Relaxed structures: Sc5Sb4S

A uniaxial stress strained Sc5Sb4S along [010]. Positive strain is tensile. The atoms and the rest of the lattice relaxed, so that the only stress is the imposed one.

Sc5Sb4S (Immm), -0.8% uniaxial strain along [010], relaxed in r2SCAN (VASP):
{"group": "Immm", "cell": {"a": 4.051, "b": 5.751, "c": 20.482}, "sites": [["S", "2d", 0, 0.5, 0], ["Sb", "4j", 0, 0.5, 0.1946], ["Sb", "4j", 0, 0.5, 0.4003], ["Sc", "2a", 0, 0, 0], ["Sc", "4i", 0, 0, 0.2023], ["Sc", "4i", 0, 0, 0.41]]}

Sc5Sb4S (Immm), -0.8% uniaxial strain along [010], relaxed in PBEsol (VASP):
{"group": "Immm", "cell": {"a": 3.982, "b": 5.673, "c": 20.25}, "sites": [["S", "2d", 0, 0.5, 0], ["Sb", "4j", 0, 0.5, 0.1939], ["Sb", "4j", 0, 0.5, 0.3996], ["Sc", "2a", 0, 0, 0], ["Sc", "4i", 0, 0, 0.203], ["Sc", "4i", 0, 0, 0.4119]]}

Sc5Sb4S (Immm), -1.6% uniaxial strain along [010], relaxed in r2SCAN (VASP):
{"group": "Immm", "cell": {"a": 4.056, "b": 5.705, "c": 20.5}, "sites": [["S", "2d", 0, 0.5, 0], ["Sb", "4j", 0, 0.5, 0.1947], ["Sb", "4j", 0, 0.5, 0.4003], ["Sc", "2a", 0, 0, 0], ["Sc", "4i", 0, 0, 0.2023], ["Sc", "4i", 0, 0, 0.41]]}

Sc5Sb4S (Immm), -1.6% uniaxial strain along [010], relaxed in PBEsol (VASP):
{"group": "Immm", "cell": {"a": 3.987, "b": 5.627, "c": 20.264}, "sites": [["S", "2d", 0, 0.5, 0], ["Sb", "4j", 0, 0.5, 0.1939], ["Sb", "4j", 0, 0.5, 0.3996], ["Sc", "2a", 0, 0, 0], ["Sc", "4i", 0, 0, 0.2029], ["Sc", "4i", 0, 0, 0.4119]]}

Sc5Sb4S (Immm), -2.4% uniaxial strain along [010], relaxed in r2SCAN (VASP):
{"group": "Immm", "cell": {"a": 4.061, "b": 5.659, "c": 20.519}, "sites": [["S", "2d", 0, 0.5, 0], ["Sb", "4j", 0, 0.5, 0.1947], ["Sb", "4j", 0, 0.5, 0.4003], ["Sc", "2a", 0, 0, 0], ["Sc", "4i", 0, 0, 0.2022], ["Sc", "4i", 0, 0, 0.4099]]}

Sc5Sb4S (Immm), -2.4% uniaxial strain along [010], relaxed in PBEsol (VASP):
{"group": "Immm", "cell": {"a": 3.991, "b": 5.582, "c": 20.278}, "sites": [["S", "2d", 0, 0.5, 0], ["Sb", "4j", 0, 0.5, 0.1939], ["Sb", "4j", 0, 0.5, 0.3996], ["Sc", "2a", 0, 0, 0], ["Sc", "4i", 0, 0, 0.2029], ["Sc", "4i", 0, 0, 0.4119]]}

Sc5Sb4S (Immm), -2.4% uniaxial strain along [010], other dimensions held, relaxed in r2SCAN (VASP):
{"group": "Immm", "cell": {"a": 4.046, "b": 5.659, "c": 20.465}, "sites": [["S", "2d", 0, 0.5, 0], ["Sb", "4j", 0, 0.5, 0.1946], ["Sb", "4j", 0, 0.5, 0.4003], ["Sc", "2a", 0, 0, 0], ["Sc", "4i", 0, 0, 0.2023], ["Sc", "4i", 0, 0, 0.4101]]}

Sc5Sb4S (Immm), -2.4% uniaxial strain along [010], other dimensions held, relaxed in PBEsol (VASP):
{"group": "Immm", "cell": {"a": 3.978, "b": 5.582, "c": 20.236}, "sites": [["S", "2d", 0, 0.5, 0], ["Sb", "4j", 0, 0.5, 0.1939], ["Sb", "4j", 0, 0.5, 0.3995], ["Sc", "2a", 0, 0, 0], ["Sc", "4i", 0, 0, 0.203], ["Sc", "4i", 0, 0, 0.412]]}
